Relaxed structures: Al2NP

Films of Al2NP with (11-20) faces were cut to different thicknesses. Each has the bulk's composition, and bare surfaces. Indices refer to the conventional cell of the ordered crystal (P3m1). The in-plane lattice was held at the bulk's, and all atoms relaxed.

The (11-20) surface of Al2NP (P3m1), 6.9 Å film, relaxed in PBEsol (GPAW):
16
Lattice="5.7882 0 0 0 5.9939 0 0 0 18.1911" pbc="T T F"
P 0.731 2.867 5.908
Al 5.516 4.738 6.746
Al 2.765 3.263 7.015
N 3.722 4.827 7.003
Al 5.548 2.12 7.961
N 3.634 2.021 8.182
P 0.791 0.078 8.3
Al 3.225 0.066 8.296
P 0.791 3.075 9.891
Al 3.225 3.063 9.895
N 3.634 5.018 10.01
Al 5.548 5.117 10.23
Al 2.765 0.266 11.176
N 3.722 1.83 11.188
Al 5.516 1.741 11.445
P 0.731 5.864 12.283
